ZrNbTa2Si4 (Pmmm)

ZrNbTa2Si4 was modelled from ZrNbTi2Si4 (Pmm2; itself made from TiSi by substitution) by replacing Ti by Ta.

PBEsol: plane-wave DFT (VASP), gave the structure
PET-OMat-S: machine-learned potential, relaxed for itself

Computing times, on virtual CPUs of a shared server
Method | k-points | One run
PBEsol (VASP) | 11×5×9 | 3.5 min on 1 CPU
r2SCAN (VASP) | 11×5×9 | 7.5 min on 2 CPUs
PET-OMat-S | n/a | under 1 s on 1 CPU
One run is the wall time to compute the 8-atom cell from scratch, at fixed geometry with those k-points, plus any analysis of its bands, orbitals and charges, which differs between methods.

A machine-learned potential finds that this structure, once disturbed, distorts and gains at least 199 meV per atom. The density of states is a broadened average over interpolated bands, and can be 20% or more from the value at the Fermi level itself.

The crystal is orthorhombic (Pmmm). Its primitive cell in fractional coordinates:
a, b, c = 3.609, 7.563, 4.664 Å; α, β, γ = 90°, 90°, 90°
Si 0 0.7437 0.5508
Si 0 0.2563 0.5508
Si 0.5 0.2522 0.0508
Si 0.5 0.7478 0.0508
Ta 0.5 0.5 0.5508
Ta 0 0 0.0508
Zr 0.5 0 0.5508
Nb 0 0.5 0.0508

Property | Method and value
Formation energy (eV/atom) | PBEsol gives −0.394, PET-OMat-S gives −0.310
Volume per atom (Å³) | PBEsol gives 15.91, PET-OMat-S gives 16.44
Density of states at E_F (states/eV per atom) | PBEsol gives 0.44

It has no band gap in PBEsol, and the states at the Fermi level are mainly Ta d and Nb d.

At 0 K, PET-OMat-S finds it unstable, with imaginary vibration at the zone centre (down to 69i cm⁻¹).